Relaxed structures: LaScTiIr2

Films of LaScTiIr2 with (100) faces were cut to different thicknesses. Each has the bulk's composition, and bare surfaces. The in-plane lattice was held at the bulk's, and all atoms relaxed.

LaScTiIr2 (I-4m2), relaxed in r2SCAN+D3(BJ)-ATM:
{"group": "I-4m2", "cell": {"a": 4.278, "c": 11.359}, "sites": [["Ir", "4e", 0, 0, 0.3825], ["La", "2a", 0, 0, 0], ["Sc", "2d", 0, 0.5, 0.75], ["Ti", "2c", 0, 0.5, 0.25]]}

The (100) surface of LaScTiIr2 (I-4m2), 4.3 Å film, relaxed in r2SCAN:
10
Lattice="4.2915 0 0 0 11.393 0 0 0 15.1266" pbc="T T F"
Sc 0 8.877 6.119
La 2.146 5.515 6.39
Ti 0 2.555 6.768
Ir 2.146 10.187 7.005
Ir 2.146 1.348 7.308
Ir 0 7.044 7.818
Ir 0 4.49 8.122
Ti 2.146 8.252 8.358
La 0 11.212 8.737
Sc 2.146 3.181 9.007

The (100) surface of LaScTiIr2 (I-4m2), 4.3 Å film, relaxed in PBEsol:
10
Lattice="4.2537 0 0 0 11.2802 0 0 0 15.1266" pbc="T T F"
Sc 0 8.734 6.106
La 2.127 5.464 6.491
Ti 0 2.576 6.755
Ir 2.127 10.077 6.929
Ir 2.127 1.349 7.246
Ir 0 6.99 7.88
Ir 0 4.437 8.198
Ti 2.127 8.216 8.371
La 0 11.105 8.636
Sc 2.127 3.094 9.021

The (100) surface of LaScTiIr2 (I-4m2), 4.3 Å film, relaxed in r2SCAN+D3(BJ)-ATM:
10
Lattice="4.2776 0 0 0 11.3589 0 0 0 15.1266" pbc="T T F"
Sc 0 8.843 6.115
La 2.139 5.498 6.394
Ti 0 2.554 6.762
Ir 2.139 10.156 6.995
Ir 2.139 1.345 7.296
Ir 0 7.025 7.831
Ir 0 4.476 8.132
Ti 2.139 8.234 8.365
La 0 11.178 8.733
Sc 2.139 3.164 9.011

The (100) surface of LaScTiIr2 (I-4m2), 6.4 Å film, relaxed in r2SCAN:
15
Lattice="4.2915 0 0 0 11.393 0 0 0 17.2532" pbc="T T F"
Sc 0 8.696 6.397
Ir 2.146 1.379 6.473
Ti 0 2.701 6.537
Ir 2.146 10.171 6.709
La 2.146 5.601 6.858
Sc 2.146 2.645 8.627
Ir 0 4.227 8.627
Ir 0 7.165 8.627
Ti 2.146 8.671 8.627
La 0 11.339 8.627
La 2.146 5.601 10.395
Ir 2.146 10.171 10.544
Ti 0 2.701 10.716
Ir 2.146 1.379 10.78
Sc 0 8.696 10.856

The (100) surface of LaScTiIr2 (I-4m2), 6.4 Å film, relaxed in PBEsol:
15
Lattice="4.2537 0 0 0 11.2802 0 0 0 17.2532" pbc="T T F"
Sc 0 8.601 6.409
Ir 2.127 1.37 6.484
Ti 0 2.689 6.545
Ir 2.127 10.072 6.738
La 2.127 5.545 6.869
Sc 2.127 2.623 8.627
Ir 0 4.203 8.627
Ir 0 7.067 8.627
Ti 2.127 8.562 8.627
La 0 11.232 8.627
La 2.127 5.545 10.384
Ir 2.127 10.072 10.515
Ti 0 2.689 10.708
Ir 2.127 1.37 10.769
Sc 0 8.601 10.844

The (100) surface of LaScTiIr2 (I-4m2), 6.4 Å film, relaxed in r2SCAN+D3(BJ)-ATM:
15
Lattice="4.2776 0 0 0 11.3589 0 0 0 17.2532" pbc="T T F"
Sc 0 8.666 6.395
Ir 2.139 1.376 6.472
Ti 0 2.698 6.534
Ir 2.139 10.14 6.71
La 2.139 5.585 6.852
Sc 2.139 2.637 8.627
Ir 0 4.22 8.627
Ir 0 7.137 8.627
Ti 2.139 8.641 8.627
La 0 11.305 8.627
La 2.139 5.585 10.401
Ir 2.139 10.14 10.543
Ti 0 2.698 10.719
Ir 2.139 1.376 10.781
Sc 0 8.666 10.858

The (100) surface of LaScTiIr2 (I-4m2), 8.5 Å film, relaxed in r2SCAN:
20
Lattice="4.2915 0 0 0 11.393 0 0 0 19.3797" pbc="T T F"
Sc 0 8.794 6.168
Ir 2.146 1.416 6.699
Ti 0 2.743 6.709
Ir 2.146 10.229 6.685
La 2.146 5.537 6.754
Ir 0 7.077 8.186
Ti 2.146 8.535 8.372
Ir 0 4.302 8.568
La 0 11.321 8.613
Sc 2.146 2.708 8.845
Sc 0 8.404 10.535
La 2.146 5.625 10.767
Ir 2.146 9.998 10.812
Ti 0 2.838 11.008
Ir 2.146 1.38 11.194
La 0 11.234 12.626
Ir 0 4.533 12.695
Ir 0 7.112 12.681
Ti 2.146 8.439 12.671
Sc 2.146 3.098 13.211

The (100) surface of LaScTiIr2 (I-4m2), 8.5 Å film, relaxed in PBEsol:
20
Lattice="4.2537 0 0 0 11.2802 0 0 0 19.3797" pbc="T T F"
Sc 0 8.691 6.195
Ir 2.127 1.409 6.712
Ti 0 2.729 6.722
Ir 2.127 10.125 6.714
La 2.127 5.476 6.793
Ir 0 6.994 8.209
Ti 2.127 8.446 8.399
Ir 0 4.273 8.595
La 0 11.213 8.603
Sc 2.127 2.686 8.848
Sc 0 8.326 10.531
La 2.127 5.573 10.777
Ir 2.127 9.913 10.785
Ti 0 2.805 10.981
Ir 2.127 1.354 11.171
La 0 11.116 12.587
Ir 0 4.485 12.665
Ir 0 7.049 12.668
Ti 2.127 8.369 12.657
Sc 2.127 3.051 13.184

The (100) surface of LaScTiIr2 (I-4m2), 8.5 Å film, relaxed in r2SCAN+D3(BJ)-ATM:
20
Lattice="4.2776 0 0 0 11.3589 0 0 0 19.3797" pbc="T T F"
Sc 0 8.766 6.171
Ir 2.139 1.415 6.701
Ti 0 2.74 6.712
Ir 2.139 10.199 6.69
La 2.139 5.519 6.752
Ir 0 7.049 8.193
Ti 2.139 8.508 8.376
Ir 0 4.291 8.582
La 0 11.289 8.618
Sc 2.139 2.699 8.849
Sc 0 8.378 10.531
La 2.139 5.61 10.762
Ir 2.139 9.971 10.798
Ti 0 2.828 11.004
Ir 2.139 1.369 11.187
La 0 11.198 12.627
Ir 0 4.52 12.69
Ir 0 7.094 12.679
Ti 2.139 8.419 12.667
Sc 2.139 3.086 13.209
